Crystal record: HfNb2VO8 (P2/m)

This crystal was modelled from HfTi2VO8 (P2/m; itself made from TiO2 by substitution) by replacing Ti by Nb.

Method
Structure relaxed by PBEsol in the program VASP. Also run on that structure: r2SCAN (VASP). Relaxed separately: the machine-learned potential PET-OMat-S.

Computing times, on virtual CPUs of a shared server
Method | k-points | One run
PBEsol (VASP) | 7×11×4 | 5.2 min on 8 CPUs
r2SCAN (VASP) | 7×11×4 | 14 min on 8 CPUs
PET-OMat-S | n/a | under 1 s on 1 CPU
One run is the wall time to compute the 12-atom cell from scratch, at fixed geometry with those k-points, plus any analysis of its bands, orbitals and charges, which differs between methods.

The density of states is a broadened average over interpolated bands, and can be 20% or more from the value at the Fermi level itself. PBEsol often misses the gap of magnetic compounds like this one. The spins were started parallel, and another order may lie lower.

Properties
Formation energy (eV/atom): PBEsol gives −2.858
Spin moment per atom (μB): PBEsol gives 0.22, r2SCAN gives 0.25
Volume per atom (Å³): PBEsol gives 11.47, PET-OMat-S gives 12.29
Bulk modulus (GPa): PET-OMat-S gives 177
Density of states within 0.4 eV of E_F (states/eV per atom): PBEsol gives 0.37, r2SCAN gives 0.26

It has no band gap in PBEsol, and the states at the Fermi level are mainly V d and Nb d.

Stability
At 0 K, PET-OMat-S finds it unstable, with imaginary vibration in a supercell of 48 atoms (down to 42i cm⁻¹).

Structure
Monoclinic, P2/m (No. 10), with a = 4.736 Å, b = 3.056 Å, c = 9.508 Å, β = 90.7°
O 2n (0.307, 1/2, 0.344), 2m (0.202, 0, 0.096), 2m (0.203, 0, 0.602), 2n (0.705, 1/2, 0.148)
Nb 2m (0.495, 0, 0.237)
V 1b (0, 1/2, 0)
Hf 1f (0, 1/2, 1/2)